Relaxed structures: InAl3O6

One point defect at a time was put into InAl3O6: Al-on-In antisite; O interstitial. The perfect cell has 40 atoms. Its lattice was held, and the atoms relaxed.

A neutral Al-on-In antisite in InAl3O6 (R3), 40-atom cell, relaxed in PBE (GPAW):
{"group": "R3", "cell": {"a": 10.027, "c": 13.489}, "sites": [["Al", "3a", 0, 0, 0.1451], ["Al", "3a", 0, 0, 0.3521], ["Al", "3a", 0, 0, 0.6531], ["Al", "3a", 0, 0, 0.8549], ["Al", "9b", 0.0065, 0.5031, 0.6504], ["Al", "9b", 0.166, 0.8314, 0.6847], ["Al", "9b", 0.169, 0.3395, 0.479], ["In", "9b", 0.0003, 0.5008, 0.8651], ["O", "9b", 0.009, 0.3354, 0.0755], ["O", "9b", 0.01, 0.8377, 0.079], ["O", "9b", 0.0342, 0.6808, 0.5865], ["O", "9b", 0.0356, 0.1828, 0.5858], ["O", "9b", 0.1528, 0.1513, 0.7492], ["O", "9b", 0.157, 0.0248, 0.2514], ["O", "9b", 0.1586, 0.6689, 0.0785], ["O", "9b", 0.1635, 0.4863, 0.5799]]}

A neutral O interstitial in InAl3O6 (R3), 40-atom cell, relaxed in PBE (GPAW):
41
Lattice="-5.0135 2.8945 -4.4962 0 5.789 4.4962 5.0135 2.8945 -4.4962" pbc="T T T"
Al 0.047 5.808 -7.051
O 0.513 7.11 -5.672
O -1.422 5.585 -5.586
O 0.891 4.667 -5.541
Al 2.53 4.334 -4.659
Al -0.021 8.656 -4.739
Al -2.517 4.425 -4.64
Al 0.015 5.785 -4.242
O 1.595 8.074 -3.774
O -3.31 3.123 -3.457
O -0.842 7.34 -3.454
O 1.694 2.975 -3.424
O -0.908 4.337 -3.411
O 4.119 4.307 -3.449
O 1.772 5.649 -3.406
O -3.262 5.804 -3.44
O -0.709 10.062 -3.435
O 1.846 9.321 -3.03
Al -2.497 7.264 -2.555
Al 0.014 2.937 -2.523
Al 2.568 7.103 -2.487
In 2.507 4.287 -1.784
In 0.003 8.716 -1.765
In -2.492 4.408 -1.734
O 0.891 1.803 -1.099
O -1.442 2.72 -1.096
O 0.539 4.273 -1.084
O 3.392 6.06 -1.101
O -1.575 6.18 -1.1
O -3.914 7.056 -1.068
O 1.115 7.072 -1.135
O -1.969 8.676 -1.136
O 3.131 8.547 -1.016
Al 0.032 5.84 -0.179
Al -0.003 2.921 0.249
Al -2.4 7.446 0.187
Al 2.541 7.257 0.275
O 1.608 5.774 1.048
O -0.661 7.28 1.002
O -0.809 4.45 1.088
In 0.026 5.823 2.707
